Relaxed structures: AlAg

Superlattices of AlAg and TaAg were built with (110) interfaces. Each has n planes of Al and then n of Ta, and n was varied. Each stands free: its atoms and lattice relaxed, so the two kinds of layer share one in-plane lattice. The two pure crystals are given unstrained, in the same structure.

TaAg (P4/nmm), relaxed in PBEsol (VASP):
{"group": "P4/nmm", "origin": 2, "cell": {"a": 3.382, "c": 6.037}, "sites": [["Ag", "2c", 0.25, 0.25, 0.8833], ["Ta", "2c", 0.25, 0.25, 0.3833]]}
